Relaxed structures: Hf2Zn3Al3

In Hf2Zn3Al3, every Hf atom was replaced by Mn or Ta. Each began in the structure of Hf2Zn3Al3, and the atoms and the lattice relaxed within its symmetry.

Hf2Zn3Al3 (Pmmm), relaxed in r2SCAN (VASP):
{"group": "Pmmm", "cell": {"a": 4.022, "b": 4.032, "c": 7.996}, "sites": [["Al", "1b", 0.5, 0, 0], ["Al", "1d", 0.5, 0, 0.5], ["Al", "1g", 0, 0.5, 0.5], ["Hf", "2q", 0, 0, 0.2514], ["Zn", "1e", 0, 0.5, 0], ["Zn", "2t", 0.5, 0.5, 0.248]]}

Hf2Zn3Al3 (Pmmm), relaxed in PBEsol (VASP):
{"group": "Pmmm", "cell": {"a": 4.008, "b": 4.014, "c": 7.971}, "sites": [["Al", "1b", 0.5, 0, 0], ["Al", "1d", 0.5, 0, 0.5], ["Al", "1g", 0, 0.5, 0.5], ["Hf", "2q", 0, 0, 0.2511], ["Zn", "1e", 0, 0.5, 0], ["Zn", "2t", 0.5, 0.5, 0.2478]]}

Mn2Zn3Al3 (Pmmm), spin-polarized, relaxed in PBEsol (VASP):
{"group": "Pmmm", "cell": {"a": 3.786, "b": 3.842, "c": 7.37}, "sites": [["Al", "1b", 0.5, 0, 0], ["Al", "1d", 0.5, 0, 0.5], ["Al", "1g", 0, 0.5, 0.5], ["Mn", "2q", 0, 0, 0.2537], ["Zn", "1e", 0, 0.5, 0], ["Zn", "2t", 0.5, 0.5, 0.2479]]}

Ta2Zn3Al3 (Pmmm), relaxed in PBEsol (VASP):
{"group": "Pmmm", "cell": {"a": 3.922, "b": 3.945, "c": 7.735}, "sites": [["Al", "1b", 0.5, 0, 0], ["Al", "1d", 0.5, 0, 0.5], ["Al", "1g", 0, 0.5, 0.5], ["Ta", "2q", 0, 0, 0.2513], ["Zn", "1e", 0, 0.5, 0], ["Zn", "2t", 0.5, 0.5, 0.2486]]}

Ta2Zn3Al3 (Pmmm), held on the lattice of Hf2Zn3Al3, relaxed in r2SCAN (VASP):
{"group": "Pmmm", "cell": {"a": 4.022, "b": 4.032, "c": 7.996}, "sites": [["Al", "1b", 0.5, 0, 0], ["Al", "1d", 0.5, 0, 0.5], ["Al", "1g", 0, 0.5, 0.5], ["Ta", "2q", 0, 0, 0.2522], ["Zn", "1e", 0, 0.5, 0], ["Zn", "2t", 0.5, 0.5, 0.2488]]}

Ta2Zn3Al3 (Pmmm), held on the lattice of Hf2Zn3Al3, relaxed in PBEsol (VASP):
{"group": "Pmmm", "cell": {"a": 4.008, "b": 4.014, "c": 7.971}, "sites": [["Al", "1b", 0.5, 0, 0], ["Al", "1d", 0.5, 0, 0.5], ["Al", "1g", 0, 0.5, 0.5], ["Ta", "2q", 0, 0, 0.2516], ["Zn", "1e", 0, 0.5, 0], ["Zn", "2t", 0.5, 0.5, 0.2485]]}
